TaVO4 (Pmmm)

TaVO4 was modelled from TaNbO4 (Pmmm; itself made from NbO2 by substitution) by replacing Nb by Ru, then replacing Ru by V.

VASP relaxed the cell in r2SCAN, with PBE PAW potentials (O, V_sv, Ta_pv), a 520 eV cutoff, Gaussian smearing of 0.1 eV. A copy was also relaxed with PBEsol (VASP) and the machine-learned potential PET-OMat-S.

Computing times, on virtual CPUs of a shared AMD EPYC server
Method | k-points | One run
r2SCAN (VASP) | 10×5×5 | 5.8 min on 8 CPUs
PBEsol (VASP) | 10×5×5 | 3.9 min on 4 CPUs
SCAN (VASP) | 10×5×5 | 8.1 min on 6 CPUs
PET-OMat-S | n/a | under 1 s on 1 CPU
One run is the wall time to compute the 12-atom cell from scratch, at fixed geometry with those k-points, plus any analysis of its bands, orbitals and charges, which differs between methods.

A machine-learned potential finds that this structure, once disturbed, distorts and gains at least 7 meV per atom. r2SCAN tends to overstate a metal's moments. r2SCAN often misses the gap of magnetic compounds like this one. Bulk TaVO4 was computed with parallel spins. At its relaxed geometry under PBEsol, one antiparallel start ends about 115 meV per magnetic atom higher, and no other order was tried.

The crystal is orthorhombic (Pmmm). Its primitive cell in extended XYZ format, in Å:
12
Lattice="0 -3.0278 0 0 0 6.6382 -6.6395 0 0" pbc="T T T"
O -2.025 0 0
O -3.32 -1.514 2.045
O -4.615 0 0
O -3.32 -1.514 4.593
O -5.295 0 3.319
O 0 -1.514 5.26
O -1.344 0 3.319
O 0 -1.514 1.378
V -3.32 -1.514 0
V 0 0 0
Ta 0 -1.514 3.319
Ta -3.32 0 3.319

Property | Method and value
Formation energy (eV/atom) | r2SCAN gives −2.835, PBEsol gives −2.596
Spin moment per atom (μB) | r2SCAN gives 0.31, PBEsol gives 0.28
Volume per atom (Å³) | r2SCAN gives 11.12, PBEsol gives 10.91, PET-OMat-S gives 11.60
Bulk modulus (GPa) | PET-OMat-S gives 196

It has no band gap in r2SCAN, and the states at the Fermi level are mainly V d and Ta d.

A sample of this composition has been made, with a cell that fits P42/mnm (quoted by Hiroi, 2015).

At 0 K, PET-OMat-S finds it unstable, with imaginary vibration at the zone centre (down to 86i cm⁻¹).